Relaxed structures: Cu2ZnGeSe4

In Cu2ZnGeSe4, one Cu atom in 8 was replaced by Mg, Mn or Hg. All runs used one cell of 32 atoms, in which the atoms and the lattice relaxed.

Cu2ZnGeSe4 (I-42m), relaxed in PBE (GPAW):
{"group": "I-42m", "cell": {"a": 5.665, "c": 11.301}, "sites": [["Cu", "4d", 0, 0.5, 0.25], ["Ge", "2b", 0, 0, 0.5], ["Se", "8i", 0.2457, 0.2457, 0.6297], ["Zn", "2a", 0, 0, 0]]}

Mg substituting for Cu in Cu2ZnGeSe4 (I-42m), 1 in 8, relaxed in PBE (GPAW):
{"group": "I-4", "cell": {"a": 8.078, "c": 22.753}, "sites": [["Cu", "2a", 0, 0, 0], ["Cu", "2b", 0, 0, 0.5], ["Cu", "2d", 0, 0.5, 0.75], ["Cu", "4e", 0, 0, 0.247], ["Cu", "4f", 0, 0.5, 0.0007], ["Ge", "8g", 0.2442, 0.2502, 0.8768], ["Mg", "2c", 0, 0.5, 0.25], ["Se", "8g", 0, 0.2517, 0.8102], ["Se", "8g", 0.0009, 0.2373, 0.3141], ["Se", "8g", 0.0013, 0.7505, 0.0593], ["Se", "8g", 0.0028, 0.7491, 0.5586], ["Zn", "8g", 0.2446, 0.7486, 0.8773]]}

Mn substituting for Cu in Cu2ZnGeSe4 (I-42m), 1 in 8, spin-polarized, relaxed in PBE (GPAW):
{"group": "I-4", "cell": {"a": 8.058, "c": 22.714}, "sites": [["Cu", "2a", 0, 0, 0], ["Cu", "2b", 0, 0, 0.5], ["Cu", "2d", 0, 0.5, 0.75], ["Cu", "4e", 0, 0, 0.2474], ["Cu", "4f", 0, 0.5, 0], ["Ge", "8g", 0.2462, 0.2501, 0.8762], ["Mn", "2c", 0, 0.5, 0.25], ["Se", "8g", 0.0005, 0.2431, 0.3119], ["Se", "8g", 0.0012, 0.2515, 0.8102], ["Se", "8g", 0.0018, 0.7501, 0.0595], ["Se", "8g", 0.0021, 0.7498, 0.5592], ["Zn", "8g", 0.245, 0.7498, 0.8767]]}

Hg substituting for Cu in Cu2ZnGeSe4 (I-42m), 1 in 8, relaxed in PBE (GPAW):
{"group": "I-4", "cell": {"a": 8.103, "c": 22.795}, "sites": [["Cu", "2a", 0, 0, 0], ["Cu", "2b", 0, 0, 0.5], ["Cu", "2d", 0, 0.5, 0.75], ["Cu", "4e", 0, 0, 0.2461], ["Cu", "4f", 0, 0.5, 0.0017], ["Ge", "8g", 0.2439, 0.2514, 0.8774], ["Hg", "2c", 0, 0.5, 0.25], ["Se", "8g", 0.0001, 0.2285, 0.3163], ["Se", "8g", 0.0007, 0.2523, 0.8104], ["Se", "8g", 0.0015, 0.7511, 0.0595], ["Se", "8g", 0.0029, 0.7478, 0.5576], ["Zn", "8g", 0.2422, 0.7478, 0.8781]]}
